Relaxed structures: Cu2ZnSnS4

A uniaxial stress strained Cu2ZnSnS4 along [100]. Positive strain is tensile. The atoms and the rest of the lattice relaxed, so that the only stress is the imposed one.

Cu2ZnSnS4 (Ama2), relaxed in PBEsol+D3(BJ) (GPAW):
{"group": "Ama2", "cell": {"a": 7.532, "b": 7.66, "c": 10.514}, "sites": [["Cu", "4a", 0, 0, 0.4815], ["Cu", "4b", 0.25, 0.24, 0.246], ["S", "4b", 0.25, 0.0025, 0.3684], ["S", "4b", 0.25, 0.4904, 0.3677], ["S", "8c", 0.0021, 0.2855, 0.1288], ["Sn", "4a", 0, 0, 0.0261], ["Zn", "4b", 0.25, 0.2589, 0.7528]]}

Cu2ZnSnS4 (Ama2), +0.8% uniaxial strain along [100], relaxed in r2SCAN (VASP):
{"group": "Ama2", "cell": {"a": 7.729, "b": 7.718, "c": 10.744}, "sites": [["Cu", "4a", 0, 0, 0.4866], ["Cu", "4b", 0.25, 0.235, 0.2471], ["S", "4b", 0.25, 0.0036, 0.3759], ["S", "4b", 0.25, 0.4932, 0.3647], ["S", "8c", 0.0021, 0.2736, 0.1292], ["Sn", "4a", 0, 0, 0.0162], ["Zn", "4b", 0.25, 0.2716, 0.7511]]}

Cu2ZnSnS4 (Ama2), +0.8% uniaxial strain along [100], relaxed in PBEsol (VASP):
{"group": "Ama2", "cell": {"a": 7.661, "b": 7.688, "c": 10.643}, "sites": [["Cu", "4a", 0, 0, 0.4855], ["Cu", "4b", 0.25, 0.2357, 0.246], ["S", "4b", 0.25, 0.0039, 0.3743], ["S", "4b", 0.25, 0.4908, 0.3635], ["S", "8c", 0.0029, 0.2795, 0.1298], ["Sn", "4a", 0, 0, 0.019], ["Zn", "4b", 0.25, 0.2666, 0.752]]}

Cu2ZnSnS4 (Ama2), +1.6% uniaxial strain along [100], relaxed in r2SCAN (VASP):
{"group": "Ama2", "cell": {"a": 7.79, "b": 7.714, "c": 10.687}, "sites": [["Cu", "4a", 0, 0, 0.4859], ["Cu", "4b", 0.25, 0.235, 0.247], ["S", "4b", 0.25, 0.0034, 0.3766], ["S", "4b", 0.25, 0.4932, 0.3649], ["S", "8c", 0.0021, 0.2729, 0.1296], ["Sn", "4a", 0, 0, 0.0155], ["Zn", "4b", 0.25, 0.2714, 0.7508]]}

Cu2ZnSnS4 (Ama2), +1.6% uniaxial strain along [100], relaxed in PBEsol (VASP):
{"group": "Ama2", "cell": {"a": 7.721, "b": 7.683, "c": 10.588}, "sites": [["Cu", "4a", 0, 0, 0.485], ["Cu", "4b", 0.25, 0.2356, 0.2457], ["S", "4b", 0.25, 0.0038, 0.3751], ["S", "4b", 0.25, 0.4909, 0.3635], ["S", "8c", 0.003, 0.2788, 0.1303], ["Sn", "4a", 0, 0, 0.0183], ["Zn", "4b", 0.25, 0.2667, 0.7517]]}

Cu2ZnSnS4 (Ama2), +2.4% uniaxial strain along [100], relaxed in r2SCAN (VASP):
{"group": "Ama2", "cell": {"a": 7.852, "b": 7.711, "c": 10.63}, "sites": [["Cu", "4a", 0, 0, 0.4853], ["Cu", "4b", 0.25, 0.235, 0.2466], ["S", "4b", 0.25, 0.0033, 0.3773], ["S", "4b", 0.25, 0.493, 0.3651], ["S", "8c", 0.002, 0.2723, 0.13], ["Sn", "4a", 0, 0, 0.0148], ["Zn", "4b", 0.25, 0.2709, 0.7509]]}

Cu2ZnSnS4 (Ama2), +2.4% uniaxial strain along [100], relaxed in PBEsol (VASP):
{"group": "Ama2", "cell": {"a": 7.782, "b": 7.685, "c": 10.525}, "sites": [["Cu", "4a", 0, 0, 0.4845], ["Cu", "4b", 0.25, 0.2356, 0.2455], ["S", "4b", 0.25, 0.0037, 0.3758], ["S", "4b", 0.25, 0.491, 0.3636], ["S", "8c", 0.003, 0.2783, 0.1307], ["Sn", "4a", 0, 0, 0.0177], ["Zn", "4b", 0.25, 0.2667, 0.7515]]}

Cu2ZnSnS4 (Ama2), +2.4% uniaxial strain along [100], relaxed in PBEsol+D3(BJ) (GPAW):
{"group": "Ama2", "cell": {"a": 7.713, "b": 7.656, "c": 10.335}, "sites": [["Cu", "4a", 0, 0, 0.4803], ["Cu", "4b", 0.25, 0.2394, 0.2449], ["S", "4b", 0.25, 0.0024, 0.371], ["S", "4b", 0.25, 0.4907, 0.3675], ["S", "8c", 0.0022, 0.2836, 0.1302], ["Sn", "4a", 0, 0, 0.0241], ["Zn", "4b", 0.25, 0.2599, 0.7518]]}

Cu2ZnSnS4 (Ama2), +2.4% uniaxial strain along [100], other dimensions held, relaxed in r2SCAN (VASP):
{"group": "Ama2", "cell": {"a": 7.852, "b": 7.721, "c": 10.799}, "sites": [["Cu", "4a", 0, 0, 0.4863], ["Cu", "4b", 0.25, 0.2333, 0.247], ["S", "4b", 0.25, 0.0028, 0.3777], ["S", "4b", 0.25, 0.4927, 0.365], ["S", "8c", 0.0021, 0.2709, 0.1299], ["Sn", "4a", 0, 0, 0.0136], ["Zn", "4b", 0.25, 0.2721, 0.7508]]}

Cu2ZnSnS4 (Ama2), +2.4% uniaxial strain along [100], other dimensions held, relaxed in PBEsol (VASP):
{"group": "Ama2", "cell": {"a": 7.782, "b": 7.689, "c": 10.702}, "sites": [["Cu", "4a", 0, 0, 0.4864], ["Cu", "4b", 0.25, 0.2346, 0.246], ["S", "4b", 0.25, 0.0042, 0.3769], ["S", "4b", 0.25, 0.4913, 0.3626], ["S", "8c", 0.0031, 0.2763, 0.1307], ["Sn", "4a", 0, 0, 0.0154], ["Zn", "4b", 0.25, 0.2694, 0.7514]]}
